Relaxed structures: Nb3V4Sn2

Films of Nb3V4Sn2 with (11-20) faces were cut to different thicknesses. Each has the bulk's composition, and bare surfaces. Indices refer to the conventional cell of the ordered crystal (P-3m1). The in-plane lattice was held at the bulk's, and all atoms relaxed.

The (11-20) surface of Nb3V4Sn2 (P-3m1), 4.5 Å film, relaxed in r2SCAN:
18
Lattice="8.3428 0 0 0 7.8333 0 0 0 15.2412" pbc="T T F"
Sn 6.411 1.259 6.14
Sn 1.932 6.575 6.14
Nb 0 3.917 6.293
Nb 3.51 1.367 6.6
Nb 4.833 6.467 6.6
V 5.465 3.835 6.715
V 2.877 3.998 6.715
V 0.751 1.185 6.961
V 7.592 6.649 6.961
V 7.592 2.732 8.28
V 0.751 5.101 8.28
V 2.877 0.082 8.526
V 5.465 7.752 8.526
Nb 4.833 2.55 8.641
Nb 3.51 5.283 8.641
Nb 0 0 8.948
Sn 1.932 2.658 9.102
Sn 6.411 5.175 9.102

The (11-20) surface of Nb3V4Sn2 (P-3m1), 4.5 Å film, relaxed in PBEsol:
18
Lattice="8.3009 0 0 0 7.7637 0 0 0 15.2412" pbc="T T F"
Sn 6.389 1.253 6.131
Sn 1.911 6.511 6.131
Nb 0 3.882 6.316
Nb 3.498 1.345 6.61
Nb 4.803 6.419 6.61
V 5.447 3.812 6.731
V 2.854 3.951 6.731
V 0.758 1.181 6.958
V 7.543 6.582 6.958
V 7.543 2.7 8.283
V 0.758 5.063 8.283
V 2.854 0.069 8.511
V 5.447 7.694 8.511
Nb 4.803 2.537 8.632
Nb 3.498 5.227 8.632
Nb 0 0 8.925
Sn 1.911 2.629 9.11
Sn 6.389 5.135 9.11

The (11-20) surface of Nb3V4Sn2 (P-3m1), 6.7 Å film, relaxed in r2SCAN:
27
Lattice="8.3428 0 0 0 7.8333 0 0 0 17.4823" pbc="T T F"
Sn 6.463 1.277 6.398
Sn 1.88 6.556 6.398
Nb 3.521 1.421 6.527
V 2.962 3.909 6.499
V 5.381 3.924 6.499
Nb 4.821 6.413 6.527
Nb 0 3.917 6.596
V 0.847 1.312 6.693
V 7.495 6.521 6.693
Nb 0 0 8.741
V 2.925 0.107 8.741
Nb 4.741 2.604 8.741
V 7.56 2.597 8.741
Sn 1.911 2.719 8.741
Sn 6.432 5.114 8.741
V 0.783 5.236 8.741
Nb 3.602 5.229 8.741
V 5.418 7.726 8.741
V 0.847 1.312 10.789
V 7.495 6.521 10.789
Nb 0 3.917 10.886
Nb 3.521 1.421 10.956
V 2.962 3.909 10.983
V 5.381 3.924 10.983
Nb 4.821 6.413 10.956
Sn 6.463 1.277 11.084
Sn 1.88 6.556 11.084

The (11-20) surface of Nb3V4Sn2 (P-3m1), 6.7 Å film, relaxed in PBEsol:
27
Lattice="8.3009 0 0 0 7.7637 0 0 0 17.4823" pbc="T T F"
Sn 6.433 1.264 6.393
Sn 1.868 6.5 6.393
V 2.963 3.878 6.512
V 5.338 3.886 6.512
Nb 3.514 1.395 6.564
Nb 0 3.882 6.612
Nb 4.787 6.369 6.564
V 0.838 1.307 6.723
V 7.462 6.457 6.723
Nb 0 0 8.741
V 2.903 0.103 8.741
Nb 4.719 2.573 8.741
V 7.535 2.559 8.741
Sn 1.911 2.715 8.741
Sn 6.39 5.049 8.741
V 0.766 5.204 8.741
Nb 3.582 5.19 8.741
V 5.398 7.661 8.741
V 0.838 1.307 10.759
V 7.462 6.457 10.759
Nb 3.514 1.395 10.919
Nb 0 3.882 10.87
Nb 4.787 6.369 10.919
V 2.963 3.878 10.971
V 5.338 3.886 10.971
Sn 6.433 1.264 11.089
Sn 1.868 6.5 11.089

The (11-20) surface of Nb3V4Sn2 (P-3m1), 9.0 Å film, relaxed in r2SCAN:
36
Lattice="8.3428 0 0 0 7.8333 0 0 0 19.7235" pbc="T T F"
Sn 6.437 1.266 6.305
Sn 1.906 6.567 6.305
Nb 3.497 1.409 6.537
Nb 0 3.917 6.539
V 2.891 3.886 6.539
V 5.452 3.947 6.539
Nb 4.846 6.425 6.537
V 0.821 1.311 6.701
V 7.522 6.522 6.701
V 7.507 2.634 8.584
V 0.836 5.199 8.584
V 2.942 0.042 8.653
Nb 4.744 2.636 8.693
Nb 3.598 5.197 8.693
V 5.401 7.792 8.653
Nb 0 0 8.773
Sn 1.868 2.616 8.871
Sn 6.475 5.218 8.871
Sn 6.475 1.301 10.852
Sn 1.868 6.532 10.852
Nb 3.598 1.28 11.03
Nb 0 3.917 10.951
Nb 4.744 6.553 11.03
V 0.836 1.282 11.14
V 5.401 3.875 11.07
V 2.942 3.958 11.07
V 7.507 6.551 11.14
V 7.522 2.605 13.022
V 0.821 5.228 13.022
Nb 0 0 13.184
V 5.452 0.03 13.184
Nb 4.846 2.508 13.186
Nb 3.497 5.325 13.186
V 2.891 7.803 13.184
Sn 1.906 2.651 13.418
Sn 6.437 5.183 13.418

The (11-20) surface of Nb3V4Sn2 (P-3m1), 9.0 Å film, relaxed in PBEsol:
36
Lattice="8.3009 0 0 0 7.7637 0 0 0 19.7235" pbc="T T F"
Sn 6.407 1.257 6.307
Sn 1.894 6.507 6.307
Nb 3.49 1.385 6.577
Nb 0 3.882 6.553
V 2.875 3.854 6.577
V 5.425 3.91 6.577
Nb 4.811 6.379 6.577
V 0.812 1.295 6.746
V 7.489 6.469 6.746
V 7.473 2.614 8.58
V 0.828 5.149 8.58
V 2.93 0.036 8.657
Nb 4.72 2.614 8.711
Nb 3.58 5.15 8.711
V 5.371 7.727 8.657
Nb 0 0 8.783
Sn 1.861 2.591 8.887
Sn 6.44 5.172 8.887
Sn 6.44 1.291 10.836
Sn 1.861 6.473 10.836
Nb 0 3.882 10.94
Nb 3.58 1.268 11.013
Nb 4.72 6.495 11.013
V 0.828 1.267 11.144
V 5.371 3.846 11.066
V 2.93 3.918 11.066
V 7.473 6.496 11.144
V 7.489 2.587 12.977
V 0.812 5.176 12.977
V 5.425 0.028 13.146
Nb 4.811 2.497 13.146
Nb 3.49 5.267 13.146
V 2.875 7.736 13.146
Nb 0 0 13.171
Sn 1.894 2.625 13.416
Sn 6.407 5.138 13.416
